Relaxed structures: Ga2GeN

Hydrostatic pressure was applied to Ga2GeN. The atoms and the lattice relaxed at each pressure.

Ga2GeN (P63/mmc), relaxed in BEEF-vdW (VASP):
{"group": "P6_3/mmc", "cell": {"a": 3.201, "c": 13.526}, "sites": [["Ga", "4f", "1/3", "2/3", 0.5906], ["Ge", "2c", "1/3", "2/3", 0.25], ["N", "2a", 0, 0, 0]]}

Ga2GeN (P63/mmc), at 3 GPa, relaxed in r2SCAN (VASP):
{"group": "P6_3/mmc", "cell": {"a": 3.138, "c": 12.675}, "sites": [["Ga", "4f", "1/3", "2/3", 0.5946], ["Ge", "2c", "1/3", "2/3", 0.25], ["N", "2a", 0, 0, 0]]}

Ga2GeN (P63/mmc), at 3 GPa, relaxed in PBEsol (VASP):
{"group": "P6_3/mmc", "cell": {"a": 3.123, "c": 12.74}, "sites": [["Ga", "4f", "1/3", "2/3", 0.5942], ["Ge", "2c", "1/3", "2/3", 0.25], ["N", "2a", 0, 0, 0]]}

Ga2GeN (P63/mmc), at 3 GPa, relaxed in BEEF-vdW (VASP):
{"group": "P6_3/mmc", "cell": {"a": 3.172, "c": 13.178}, "sites": [["Ga", "4f", "1/3", "2/3", 0.5925], ["Ge", "2c", "1/3", "2/3", 0.25], ["N", "2a", 0, 0, 0]]}

Ga2GeN (P63/mmc), at 6 GPa, relaxed in r2SCAN (VASP):
{"group": "P6_3/mmc", "cell": {"a": 3.113, "c": 12.584}, "sites": [["Ga", "4f", "1/3", "2/3", 0.595], ["Ge", "2c", "1/3", "2/3", 0.25], ["N", "2a", 0, 0, 0]]}

Ga2GeN (P63/mmc), at 6 GPa, relaxed in PBEsol (VASP):
{"group": "P6_3/mmc", "cell": {"a": 3.1, "c": 12.633}, "sites": [["Ga", "4f", "1/3", "2/3", 0.5947], ["Ge", "2c", "1/3", "2/3", 0.25], ["N", "2a", 0, 0, 0]]}

Ga2GeN (P63/mmc), at 6 GPa, relaxed in BEEF-vdW (VASP):
{"group": "P6_3/mmc", "cell": {"a": 3.147, "c": 12.917}, "sites": [["Ga", "4f", "1/3", "2/3", 0.594], ["Ge", "2c", "1/3", "2/3", 0.25], ["N", "2a", 0, 0, 0]]}

Ga2GeN (P63/mmc), at 9 GPa, relaxed in r2SCAN (VASP):
{"group": "P6_3/mmc", "cell": {"a": 3.09, "c": 12.504}, "sites": [["Ga", "4f", "1/3", "2/3", 0.5953], ["Ge", "2c", "1/3", "2/3", 0.25], ["N", "2a", 0, 0, 0]]}

Ga2GeN (P63/mmc), at 9 GPa, relaxed in PBEsol (VASP):
{"group": "P6_3/mmc", "cell": {"a": 3.077, "c": 12.549}, "sites": [["Ga", "4f", "1/3", "2/3", 0.595], ["Ge", "2c", "1/3", "2/3", 0.25], ["N", "2a", 0, 0, 0]]}

Ga2GeN (P63/mmc), at 9 GPa, relaxed in BEEF-vdW (VASP):
{"group": "P6_3/mmc", "cell": {"a": 3.122, "c": 12.77}, "sites": [["Ga", "4f", "1/3", "2/3", 0.5947], ["Ge", "2c", "1/3", "2/3", 0.25], ["N", "2a", 0, 0, 0]]}

Ga2GeN (P63/mmc), at 12 GPa, relaxed in r2SCAN (VASP):
{"group": "P6_3/mmc", "cell": {"a": 3.069, "c": 12.431}, "sites": [["Ga", "4f", "1/3", "2/3", 0.5956], ["Ge", "2c", "1/3", "2/3", 0.25], ["N", "2a", 0, 0, 0]]}

Ga2GeN (P63/mmc), at 12 GPa, relaxed in PBEsol (VASP):
{"group": "P6_3/mmc", "cell": {"a": 3.056, "c": 12.471}, "sites": [["Ga", "4f", "1/3", "2/3", 0.5953], ["Ge", "2c", "1/3", "2/3", 0.25], ["N", "2a", 0, 0, 0]]}

Ga2GeN (P63/mmc), at 12 GPa, relaxed in BEEF-vdW (VASP):
{"group": "P6_3/mmc", "cell": {"a": 3.099, "c": 12.67}, "sites": [["Ga", "4f", "1/3", "2/3", 0.5951], ["Ge", "2c", "1/3", "2/3", 0.25], ["N", "2a", 0, 0, 0]]}
